Orthorhombic NbW2CrN4 from first principles

This crystal was derived from NbW2MoN4 (Pmm2; itself made from WN by substitution) by replacing Mo by Cr.

Quantum ESPRESSO relaxed the cell in PBE, with GBRV 1.5 ultrasoft PBE pseudopotentials, cutoffs of 50 Ry for the orbitals and 400 Ry for the density, and Gaussian smearing of 0.1 eV. That geometry also served for r2SCAN (VASP). A copy was also relaxed with the machine-learned potential PET-OMat-S.

Computing times, on virtual CPUs of a shared server
Method | k-points | One run
PBE (Quantum ESPRESSO) | 14×7×8 | 3.1 min on 16 CPUs
r2SCAN (VASP) | 14×7×8 | not given
PET-OMat-S | n/a | under 1 s on 1 CPU
One run is the wall time to compute the 8-atom cell from scratch, at fixed geometry with those k-points, plus any analysis of its bands, orbitals and charges, which differs between methods.

The density of states is a broadened average over interpolated bands, and can be 20% or more from the value at the Fermi level itself. The spins were started parallel, and another order may lie lower.

Formation energy (eV/atom): PBE gives −0.506, PET-OMat-S gives −0.557
Spin moment per atom (μB): PBE gives 0.28, r2SCAN gives 0.31
Volume per atom (Å³): PBE gives 10.20, PET-OMat-S gives 10.20
Density of states at E_F (states/eV per atom): PBE gives 0.41, r2SCAN gives 0.31

It has no band gap in PBE, and the states at the Fermi level are mainly Cr d and W d. Local-orbital PBE in the program SIESTA disagrees on the formation energy, giving −0.698 eV/atom.

At 0 K, PET-OMat-S finds almost no stiffness against one strain.

The crystal is orthorhombic (Pmm2). Its primitive cell in POSCAR format:
NbW2CrN4
1.0
2.892 0 0
0 5.6635 0
0 0 4.9838
N Nb Cr W
4 1 1 2
Direct
0.5 0.7613 0.1622
0.5 0.2387 0.1622
0 0.7572 0.6603
0 0.2428 0.6603
0 0.5 0.0049
0.5 0.5 0.5276
0 0 0.9907
0.5 0 0.4984